Relaxed structures: ZnSiN2

In ZnSiN2, every Si atom was replaced by Ge or Sn. Each began in the structure of ZnSiN2, and the atoms and the lattice relaxed within its symmetry.

ZnSnN2 (P-6m2), unstable to distortion according to a learned potential, relaxed in PBE+D3(BJ) (GPAW):
{"group": "P-6m2", "cell": {"a": 3.447, "c": 5.741}, "sites": [["N", "1d", "1/3", "2/3", 0.5], ["N", "1e", "2/3", "1/3", 0], ["Sn", "1b", 0, 0, 0.5], ["Zn", "1a", 0, 0, 0]]}
